Relaxed structures: Ga4AlN3P2

Films of Ga4AlN3P2 with (11-20) faces were cut to different thicknesses. Each has the bulk's composition, and bare surfaces. Indices refer to the conventional cell of the ordered crystal (R3m). The in-plane lattice was held at the bulk's, and all atoms relaxed.

The (11-20) surface of Ga4AlN3P2 (R3m), 3.4 Å film, relaxed in PBEsol:
20
Lattice="14.333 -0.0002 0 -0.8146 5.8611 0 0 0 14.7084" pbc="T T F"
P 13.412 0.729 5.95
P 1.585 3.698 5.915
Ga -0.286 2.758 6.923
N 9.945 4.24 6.902
N 4.939 0.144 6.999
Ga 11.451 0.091 6.987
N 7.384 2.184 7.056
Ga 8.169 3.826 7.177
Ga 2.365 5.473 7.205
Al 5.653 1.763 7.267
Al 5.245 4.694 7.441
Ga 8.576 0.895 7.531
Ga 2.773 2.542 7.503
Ga 11.044 3.022 7.721
N 4.532 3.075 7.709
N 6.976 5.115 7.653
N 10.352 1.31 7.806
Ga -0.693 5.688 7.786
P 1.992 0.767 8.794
P 13.005 3.66 8.758

The (11-20) surface of Ga4AlN3P2 (R3m), 5.1 Å film, relaxed in PBEsol:
30
Lattice="14.333 -0.0002 0 -0.8146 5.8611 0 0 0 16.4165" pbc="T T F"
P 13.28 0.699 5.983
P 2.058 3.16 5.979
Ga -0.195 2.776 6.49
Ga 2.625 5.286 6.593
N 7.441 2.157 6.669
N 9.795 4.404 6.66
N 4.398 5.817 6.729
Ga 11.132 0.34 6.799
Al 5.691 1.715 6.87
Ga 8.007 3.921 6.854
Ga 14.082 0.208 8.208
P 2.093 0.451 8.208
Ga 8.274 1.169 8.208
N 10.242 1.45 8.208
Ga 2.851 2.641 8.209
N 4.825 2.852 8.208
Ga 10.588 3.429 8.208
P 12.94 3.785 8.208
Al 5.153 4.836 8.208
N 7.045 5.07 8.208
Al 5.691 1.715 9.546
Ga 11.131 0.34 9.617
Ga 8.007 3.921 9.562
N 7.441 2.156 9.747
N 4.398 5.817 9.687
N 9.795 4.404 9.755
Ga 2.625 5.286 9.823
Ga -0.195 2.775 9.926
P 13.28 0.699 10.434
P 2.057 3.16 10.438

The (11-20) surface of Ga4AlN3P2 (R3m), 6.8 Å film, relaxed in PBEsol:
40
Lattice="14.333 -0.0002 0 -0.8146 5.8611 0 0 0 18.1246" pbc="T T F"
P 13.248 0.692 5.833
P 2.056 3.18 5.808
Ga -0.176 2.722 6.444
Ga 2.659 5.237 6.596
N 7.449 2.156 6.792
N 9.774 4.405 6.793
Ga 11.194 0.318 6.911
N 4.406 5.819 6.85
Al 5.712 1.705 7.028
Ga 7.996 3.921 7.033
Ga 14.215 0.116 7.922
Ga 2.864 2.614 7.998
P 12.943 3.74 8.139
P 2.178 0.431 8.156
Ga 8.316 1.132 8.169
N 10.274 1.4 8.229
N 4.818 2.852 8.228
Ga 10.616 3.373 8.166
Al 5.155 4.809 8.222
N 7.05 5.047 8.279
N 7.457 2.117 9.845
Al 5.562 1.878 9.902
N 9.867 4.331 9.895
N 4.411 5.783 9.897
Ga 11.023 0.442 9.959
P 13.35 0.81 9.985
P 1.771 3.361 9.969
Ga 7.909 4.062 9.955
Ga 2.457 5.545 10.127
Ga 13.808 3.047 10.202
Ga 8.403 0.99 11.091
Al 5.305 4.635 11.096
Ga 10.787 3.249 11.214
N 10.181 1.474 11.331
N 4.815 2.888 11.275
N 7.042 5.087 11.332
Ga 3.067 2.307 11.529
Ga -0.583 5.653 11.681
P 2.464 0.25 12.317
P 12.841 3.623 12.291
